Relaxed structures: Mg2As2O7

Films of Mg2As2O7 with (110) faces were cut to different thicknesses. Each has the bulk's composition, and bare surfaces. The in-plane lattice was held at the bulk's, and all atoms relaxed.

The (110) surface of Mg2As2O7 (C2/m), 5.1 Å film, relaxed in PBEsol (VASP):
11
Lattice="4.8009 0.0008 0 -0.701 5.3417 0 0 0 17.1701" pbc="T T F"
O 3.127 1.981 6.452
O 0.215 4.26 6.489
Mg 1.811 0.608 7.194
As 4.233 2.974 7.251
O 0.535 1.911 8.039
O 3.398 3.742 8.585
O 2.16 0.231 9.131
As 2.563 4.511 9.919
Mg 0.884 1.533 9.976
O 4.369 0.162 10.718
O 1.78 3.223 10.681

The (110) surface of Mg2As2O7 (C2/m), 10.2 Å film, relaxed in PBEsol (VASP):
22
Lattice="4.8009 0.0008 0 -0.701 5.3417 0 0 0 22.2666" pbc="T T F"
O 3.184 1.881 6.376
O 0.08 4.286 6.708
Mg 1.772 0.65 7.207
As 4.163 2.888 7.319
O 0.488 1.892 8.154
O 2.961 3.371 8.531
O 2.428 0.421 9.052
As 2.617 4.523 9.797
Mg 1.024 1.602 10.164
O 4.03 5.145 10.49
O 1.699 3.499 10.789
O 4.394 2.385 11.478
O 2.063 0.738 11.777
Mg 0.268 4.281 12.102
As 3.477 1.361 12.47
O 4.366 0.121 13.215
O 3.133 2.513 13.735
O 0.804 3.991 14.113
As 1.93 2.996 14.947
Mg -0.479 5.233 15.059
O 1.213 1.597 15.559
O 2.91 4.003 15.89

The (110) surface of Mg2As2O7 (C2/m), 15.3 Å film, relaxed in PBEsol (VASP):
33
Lattice="4.8009 0.0008 0 -0.701 5.3417 0 0 0 27.3631" pbc="T T F"
O 3.2 1.891 6.363
O 0.083 4.28 6.677
Mg 1.797 0.632 7.15
As 4.193 2.877 7.31
O 0.541 1.876 8.111
O 3.08 3.302 8.617
O 2.449 0.349 8.974
As 2.62 4.501 9.807
Mg 1.057 1.568 10.124
O 4.023 5.151 10.524
O 1.703 3.433 10.756
O 2.203 0.594 11.595
O 4.449 2.368 11.608
Mg 0.319 4.275 12.097
As 3.515 1.242 12.457
O 4.441 0.094 13.292
O 2.696 2.142 13.682
O 0.95 4.19 14.071
As 1.876 3.041 14.906
Mg 0.271 0.007 15.266
O 0.942 1.915 15.755
O 3.188 3.69 15.768
O 3.688 0.851 16.607
O 0.668 4.475 16.839
Mg 4.334 2.715 17.239
As 2.07 5.124 17.556
O 2.942 3.934 18.389
O 2.312 0.981 18.746
O 0.049 2.406 19.252
As 1.198 1.406 20.053
Mg 3.594 3.652 20.213
O 0.508 0.003 20.686
O 2.191 2.392 21.001
